Relaxed structures: TiSn3S6Se2

One point defect at a time was put into TiSn3S6Se2: Se vacancy (site 1 of 2); Li interstitial. The perfect cell has 36 atoms. Its lattice was held, and the atoms relaxed.

A neutral Se vacancy (site 1 of 2) in TiSn3S6Se2 (P3m1), 36-atom cell, relaxed in r2SCAN+D3(BJ):
35
Lattice="-5.4722 3.1594 0 -5.4722 -3.1594 0 0 0 23.9308" pbc="T T T"
Sn -3.719 -2.143 1.317
Sn -5.541 1.02 1.324
Sn -1.891 1.015 1.324
S -5.54 -1.1 2.787
S -1.891 -1.088 2.804
S -3.727 2.077 2.786
Se -7.437 -0.359 5.802
Se -4.042 0.078 5.802
Sn -1.686 -0.959 6.908
Sn -5.542 -0.896 7.695
Sn -3.559 1.988 7.695
S -3.529 -2.024 8.689
S -7.219 -2.136 9.038
S -5.471 1.156 9.038
Se -5.355 -3.081 12.064
Se -7.196 0.079 12.063
Se -3.54 0.064 12.063
Sn -7.191 -2.034 13.681
Sn -3.541 -2.033 13.7
Sn -5.367 1.125 13.681
S -9.018 -0.988 15.161
S -5.374 -0.98 15.158
S -1.714 -0.979 15.162
S -7.303 -0.014 18.205
S -3.648 -0.016 18.206
S -5.473 3.135 18.203
Ti -5.509 -1.132 19.402
Ti -7.348 2.03 19.544
Ti -3.678 2.022 19.566
S -9.134 1.037 20.811
S -5.482 1.039 20.812
S -1.826 1.038 20.808
S -7.361 -0.033 23.793
S -3.712 -0.034 23.793
S -0.072 -0.038 23.784

A neutral Se vacancy (site 1 of 2) in TiSn3S6Se2 (P3m1), 36-atom cell, relaxed in rVV10:
35
Lattice="-5.581 3.2222 0 -5.581 -3.2222 0 0 0 23.6402" pbc="T T T"
Sn -3.804 -2.188 1.326
Sn -5.662 1.041 1.333
Sn -1.936 1.032 1.334
S -5.662 -1.132 2.83
S -3.819 2.119 2.828
S -1.934 -1.109 2.853
Se -7.599 -0.389 5.659
Se -4.156 0.09 5.659
Sn -1.745 -0.986 6.744
Sn -5.638 -0.909 7.627
Sn -3.624 2.048 7.627
S -3.58 -2.045 8.638
S -7.355 -2.19 8.965
S -5.593 1.202 8.964
Se -5.433 -3.114 11.841
Se -7.321 0.108 11.839
Se -3.587 0.085 11.838
Sn -7.313 -2.051 13.497
Sn -3.588 -2.05 13.529
Sn -5.452 1.172 13.497
S -9.176 -0.989 15.016
S -5.463 -0.974 15.009
S -1.724 -0.974 15.014
S -5.569 3.177 17.948
S -7.41 -0.019 17.963
S -3.722 -0.031 17.968
Ti -5.626 -1.246 19.134
Ti -7.57 2.026 19.206
Ti -3.786 2.016 19.448
S -9.32 1.039 20.576
S -1.861 1.046 20.567
S -5.592 1.076 20.586
S -7.515 -0.032 23.482
S -3.791 -0.037 23.483
S -0.084 -0.039 23.466

A neutral Se vacancy (site 1 of 2) in TiSn3S6Se2 (P3m1), 36-atom cell, relaxed in r2SCAN+D3(BJ)-ATM:
35
Lattice="-5.4761 3.1616 0 -5.4761 -3.1616 0 0 0 24.125" pbc="T T T"
Sn -3.713 -2.142 1.326
Sn -5.537 1.023 1.332
Sn -1.884 1.019 1.332
S -5.537 -1.097 2.795
S -1.884 -1.086 2.812
S -3.72 2.08 2.795
Se -7.443 -0.365 5.861
Se -4.047 0.077 5.862
Sn -1.693 -0.966 6.974
Sn -5.549 -0.898 7.756
Sn -3.562 1.984 7.756
S -3.536 -2.031 8.75
S -7.226 -2.138 9.102
S -5.474 1.151 9.102
Se -5.369 -3.091 12.175
Se -7.209 0.07 12.174
Se -3.551 0.058 12.174
Sn -7.205 -2.043 13.794
Sn -3.552 -2.042 13.811
Sn -5.379 1.119 13.793
S -9.032 -0.996 15.274
S -5.385 -0.988 15.271
S -1.724 -0.987 15.275
S -7.309 -0.008 18.364
S -3.65 -0.011 18.365
S -5.477 3.14 18.362
Ti -5.508 -1.117 19.537
Ti -7.348 2.048 19.716
Ti -3.676 2.039 19.737
S -9.139 1.041 20.97
S -5.485 1.042 20.971
S -1.826 1.042 20.967
S -7.359 -0.03 23.994
S -3.707 -0.031 23.994
S -0.064 -0.035 23.986

A neutral Li interstitial in TiSn3S6Se2 (P3m1), 36-atom cell, relaxed in r2SCAN+D3(BJ):
37
Lattice="-5.4722 3.1594 0 -5.4722 -3.1594 0 0 0 23.9308" pbc="T T T"
S -7.31 -0.009 0.038
S -3.648 0.014 0.038
S -5.458 3.15 0.038
Sn -9.12 1.036 1.538
Sn -5.459 1.06 1.539
Sn -1.838 1.06 1.539
S -5.472 -1.054 2.982
S -7.296 2.105 2.982
S -3.648 2.105 3.013
Se -5.473 -3.155 6.038
Se -7.295 0.005 6.038
Se -3.648 0.002 6.038
Sn -9.12 -1.049 7.662
Sn -5.472 -1.049 7.665
Sn -1.824 -1.049 7.665
S -7.297 -2.102 9.135
S -3.648 -2.103 9.135
S -5.471 1.057 9.135
Se -5.472 -3.156 12.153
Se -7.296 0.003 12.153
Se -3.648 0.003 12.153
Sn -7.296 -2.104 13.776
Sn -3.648 -2.103 13.776
Sn -5.473 1.056 13.776
S -9.12 -1.05 15.245
S -5.472 -1.05 15.248
S -1.824 -1.05 15.248
S -7.271 0.009 18.214
S -3.648 -0.033 18.215
S -0.025 0.009 18.214
Ti -3.648 2.102 19.324
Ti -5.473 -1.059 19.557
Ti -7.295 2.101 19.557
S -9.12 1.024 20.841
S -5.451 1.06 20.841
S -1.845 1.06 20.841
Li -3.648 2.102 22.317

A neutral Li interstitial in TiSn3S6Se2 (P3m1), 36-atom cell, relaxed in r2SCAN+D3(BJ)-ATM:
37
Lattice="-5.4761 3.1616 0 -5.4761 -3.1616 0 0 0 24.125" pbc="T T T"
S -7.316 -0.01 0.046
S -3.651 0.016 0.046
S -5.461 3.152 0.046
Sn -9.127 1.037 1.547
Sn -5.462 1.061 1.547
Sn -1.839 1.061 1.547
S -5.476 -1.055 2.991
S -7.302 2.107 2.991
S -3.651 2.107 3.023
Se -5.477 -3.159 6.099
Se -7.3 0.002 6.099
Se -3.651 0 6.099
Sn -9.127 -1.052 7.724
Sn -5.476 -1.052 7.726
Sn -1.825 -1.052 7.726
S -7.302 -2.106 9.197
S -3.651 -2.107 9.197
S -5.475 1.056 9.197
Se -5.476 -3.159 12.266
Se -7.302 0.002 12.266
Se -3.651 0.003 12.266
Sn -7.301 -2.106 13.889
Sn -3.651 -2.105 13.889
Sn -5.477 1.056 13.889
S -9.127 -1.052 15.359
S -5.476 -1.052 15.361
S -1.825 -1.052 15.361
S -7.277 0.011 18.374
S -3.651 -0.029 18.376
S -0.025 0.011 18.374
Ti -3.651 2.108 19.485
Ti -5.478 -1.058 19.718
Ti -7.3 2.103 19.718
S -9.127 1.026 21.003
S -5.455 1.064 21.003
S -1.847 1.064 21.003
Li -3.651 2.106 22.493
